SmAg2In (I4/mmm)

The starting structure is Crystallography Open Database 1509651.

Method
We optimised the atoms and lattice with plane-wave PBEsol in VASP, keeping the symmetry. For comparison we relaxed it with the hybrid HSE06 (our DFT code).

Computing times, on virtual CPUs of a shared AMD EPYC server
Method | k-points | One run
PBEsol (VASP) | 7×7×5 | not given
r2SCAN (our DFT code) | 7×7×5 | 68 s on 2 CPUs
HISS (our DFT code) | 6×6×4 | 6.3 min on 16 CPUs
HSE06 (our DFT code) | 6×6×4 | 6.6 min on 16 CPUs
One run is the wall time to compute the 8-atom cell from scratch, at fixed geometry with those k-points, plus any analysis of its bands, orbitals and charges, which differs between methods.

PBEsol: Without U the 4f levels lie too near the Fermi level. HSE06: An open 4f shell can settle in one of several states, which need not be the lowest. HSE06 tends to make a metal's bands too wide and its moments too large, so a GGA is often nearer to measurement. The density of states is a broadened average over interpolated bands, and can be 20% or more from the value at the Fermi level itself. Bulk SmAg2In was computed with one antiparallel order, which can lower its symmetry. At its relaxed geometry under PBEsol, the parallel order ends about 30 meV per magnetic atom higher, and no other order was tried.

Structure
The crystal is tetragonal (I4/mmm). Its 8-atom cell in JSON:
{"lattice_angstrom": [[0.0, 3.5204, 3.5204], [0.0, -3.5204, 3.5204], [6.9667, 0.0, 0.0]], "species": ["Ag", "Ag", "Ag", "Ag", "In", "In", "Sm", "Sm"], "fractional": [[0.5, 0.0, 0.25], [0.5, 0.0, 0.75], [0.0, 0.5, 0.75], [0.0, 0.5, 0.25], [0.0, 0.0, 0.5], [0.5, 0.5, 0.0], [0.0, 0.0, 0.0], [0.5, 0.5, 0.5]]}

Stability
At 0 K, the machine-learned potential SevenNet-l3i5 finds a vibration that is very soft or unstable.

Properties
Property | Method and value
Formation energy (eV/atom) | PBEsol gives −0.308
Volume per atom (Å³) | PBEsol gives 21.58, HSE06 gives 22.25
Density of states within 0.4 eV of E_F (states/eV per atom) | PBEsol gives 2.31, HSE06 gives 0.78

It has no band gap in PBEsol, and the states at the Fermi level are mainly Sm f. It has none in HISS or HSE06 either. OFR2 in the program VASP has no result, as it failed a test of convergence.